Relaxed structures: CrPt2CoO4

Biaxial strain was applied to CrPt2CoO4 in the (001) plane. Positive strain is tensile. Indices refer to the conventional cell of the ordered crystal (C2/m). The atoms and the rest of the lattice relaxed, so that the only stress is the imposed one.

CrPt2CoO4 (C2/m), -1.5% biaxial strain in the (001) plane, spin-polarized, relaxed in PBEsol (VASP):
{"group": "C2/m", "cell": {"a": 11.943, "b": 2.813, "c": 4.967, "beta": 97.08}, "sites": [["Co", "2b", 0, 0.5, 0], ["Cr", "2c", 0, 0, 0.5], ["O", "4i", 0.0824, 0, 0.1868], ["O", "4i", 0.0843, 0.5, 0.6993], ["Pt", "4i", 0.2488, 0, 0.244]]}

CrPt2CoO4 (C2/m), -0.75% biaxial strain in the (001) plane, spin-polarized, relaxed in PBEsol (VASP):
{"group": "C2/m", "cell": {"a": 12.034, "b": 2.834, "c": 4.929, "beta": 97.56}, "sites": [["Co", "2b", 0, 0.5, 0], ["Cr", "2c", 0, 0, 0.5], ["O", "4i", 0.0827, 0, 0.1872], ["O", "4i", 0.0845, 0.5, 0.6992], ["Pt", "4i", 0.2488, 0, 0.2442]]}

CrPt2CoO4 (C2/m), +0.75% biaxial strain in the (001) plane, spin-polarized, relaxed in PBEsol (VASP):
{"group": "C2/m", "cell": {"a": 12.216, "b": 2.877, "c": 4.853, "beta": 98.41}, "sites": [["Co", "2b", 0, 0.5, 0], ["Cr", "2c", 0, 0, 0.5], ["O", "4i", 0.0834, 0, 0.1878], ["O", "4i", 0.085, 0.5, 0.6985], ["Pt", "4i", 0.2489, 0, 0.2446]]}

CrPt2CoO4 (C2/m), +1.5% biaxial strain in the (001) plane, other dimensions held, spin-polarized, relaxed in PBEsol (VASP):
{"group": "C2/m", "cell": {"a": 12.307, "b": 2.898, "c": 4.892, "beta": 98.12}, "sites": [["Co", "2b", 0, 0.5, 0], ["Cr", "2c", 0, 0, 0.5], ["O", "4i", 0.0833, 0, 0.1872], ["O", "4i", 0.0848, 0.5, 0.6978], ["Pt", "4i", 0.2489, 0, 0.2443]]}
